Relaxed structures: CsCNS

The amount of B in CsCNS was varied, by putting it in place of one C atom in cells of 32 and 16 atoms. In each cell the atoms and the lattice relaxed.

CsCNS (Pnma), relaxed in SCAN (VASP):
{"group": "Pnma", "cell": {"a": 8.017, "b": 6.262, "c": 8.352}, "sites": [["C", "4c", 0.1729, 0.25, 0.5592], ["Cs", "4c", 0.1747, 0.25, 0.1085], ["N", "4c", 0.2126, 0.75, 0.97], ["S", "4c", 0.0194, 0.25, 0.6859]]}

CsCNS (Pnma), relaxed in LDA (CP2K):
{"group": "Pnma", "cell": {"a": 7.74, "b": 6.05, "c": 8.098}, "sites": [["C", "4c", 0.1676, 0.25, 0.562], ["Cs", "4c", 0.1777, 0.25, 0.1079], ["N", "4c", 0.2136, 0.75, 0.9693], ["S", "4c", 0.0102, 0.25, 0.6943]]}

B substituting for C in CsCNS (Pnma), 12.5% B, spin-polarized, relaxed in PBEsol (VASP):
32
Lattice="-7.9307 6.2416 -0.0494 7.9307 6.2416 0.0494 -0.0498 6.2416 -8.2736" pbc="T T T"
N -1.696 14.044 -8.07
N -1.669 7.802 -8.044
C -5.351 10.899 -7.776
C 2.58 10.947 -7.727
Cs 1.321 7.802 -7.451
Cs 1.349 14.044 -7.288
S -4.127 10.884 -6.703
S 3.803 10.962 -6.653
S -0.163 4.643 -5.683
S -0.163 10.961 -5.683
Cs -2.519 7.802 -5.089
Cs -2.645 14.044 -5.122
C -1.401 4.648 -4.625
C -1.401 10.956 -4.625
N 2.228 7.802 -4.496
N -5.658 7.802 -4.306
N -2.327 10.949 -3.874
N 5.604 10.897 -3.825
C 1.351 7.802 -3.69
C 1.301 14.044 -3.566
Cs 2.541 4.7 -3.226
Cs 2.541 10.904 -3.226
S -0.022 14.044 -2.612
S 0.19 7.802 -2.55
S -3.786 7.802 -1.631
S 3.958 7.802 -1.611
Cs -1.379 4.67 -0.864
Cs -1.379 10.934 -0.864
C -2.562 7.802 -0.558
B 5.258 7.802 -0.511
N 1.715 4.698 -0.217
N 1.715 10.906 -0.217

B substituting for C in CsCNS (Pnma), 12.5% B, spin-polarized, relaxed in LDA (CP2K):
32
Lattice="-7.7146 6.057 -0.051 7.7146 6.057 0.051 -0.0511 6.057 -8.1235" pbc="T T T"
N -1.635 7.571 -7.899
N -1.685 13.628 -7.918
C -5.167 10.578 -7.626
C 2.548 10.621 -7.575
Cs 1.297 7.571 -7.306
Cs 1.315 13.628 -7.152
S -3.962 10.57 -6.539
S 3.752 10.63 -6.488
S -0.102 4.515 -5.615
S -0.102 10.628 -5.615
Cs -2.44 7.571 -5.005
Cs -2.571 13.628 -5.029
C -1.324 4.514 -4.547
C -1.324 10.629 -4.547
N 2.137 7.571 -4.416
N -5.512 7.571 -4.254
N -2.245 10.625 -3.798
N 5.469 10.575 -3.747
C 1.263 7.571 -3.614
C 1.241 13.628 -3.508
Cs 2.459 4.56 -3.153
Cs 2.459 10.582 -3.153
S 0.119 7.571 -2.464
S -0.062 13.628 -2.535
S -3.744 7.571 -1.65
S 3.79 7.571 -1.614
Cs -1.35 4.533 -0.861
Cs -1.35 10.609 -0.861
C -2.543 7.571 -0.559
B 5.074 7.571 -0.499
N 1.69 4.564 -0.214
N 1.69 10.579 -0.214

B substituting for C in CsCNS (Pnma), 25% B, spin-polarized, relaxed in PBEsol (VASP):
16
Lattice="0 -6.2131 0 -7.9618 0 -0.1078 -0.108 0 -8.2663" pbc="T T T"
N -1.749 -4.66 -8.083
C -5.37 -1.553 -7.776
Cs -6.728 -4.66 -7.472
S -4.143 -1.553 -6.708
S -0.202 -1.553 -5.635
Cs -2.635 -4.66 -5.16
C -1.442 -1.553 -4.58
N -5.736 -4.66 -4.53
C -6.66 -4.66 -3.778
N -2.369 -1.553 -3.831
Cs -5.435 -1.553 -3.302
S -7.904 -4.66 -2.725
S -3.993 -4.66 -1.708
Cs -1.324 -1.553 -0.821
B -2.689 -4.66 -0.613
N -6.179 -1.553 -0.271

B substituting for C in CsCNS (Pnma), 25% B, spin-polarized, relaxed in SCAN (VASP):
16
Lattice="0 -6.2559 0 -8.0594 0 -0.1044 -0.1045 0 -8.365" pbc="T T T"
N -1.792 -4.692 -8.17
C -5.442 -1.564 -7.881
Cs -6.827 -4.692 -7.522
S -4.209 -1.564 -6.826
S -0.196 -1.564 -5.715
Cs -2.691 -4.692 -5.193
C -1.434 -1.564 -4.665
N -5.822 -4.692 -4.545
N -2.356 -1.564 -3.926
C -6.741 -4.692 -3.803
Cs -5.475 -1.564 -3.337
S -7.982 -4.692 -2.754
S -4.029 -4.692 -1.672
Cs -1.321 -1.564 -0.885
B -2.742 -4.692 -0.595
N -6.252 -1.564 -0.264

B substituting for C in CsCNS (Pnma), 25% B, spin-polarized, relaxed in LDA (CP2K):
16
Lattice="0 -6.0275 0 -7.7597 0 -0.1136 -0.1133 0 -8.1162" pbc="T T T"
N -1.738 -4.521 -7.948
C -5.199 -1.507 -7.621
Cs -6.561 -4.521 -7.349
S -3.989 -1.507 -6.543
S -0.153 -1.507 -5.559
Cs -2.556 -4.521 -5.057
N -5.606 -4.521 -4.486
C -1.375 -1.507 -4.489
C -6.523 -4.521 -3.732
N -2.295 -1.507 -3.739
Cs -5.319 -1.507 -3.235
S -7.743 -4.521 -2.659
S -3.965 -4.521 -1.724
Cs -1.292 -1.507 -0.809
B -2.674 -4.521 -0.619
N -5.996 -1.507 -0.267
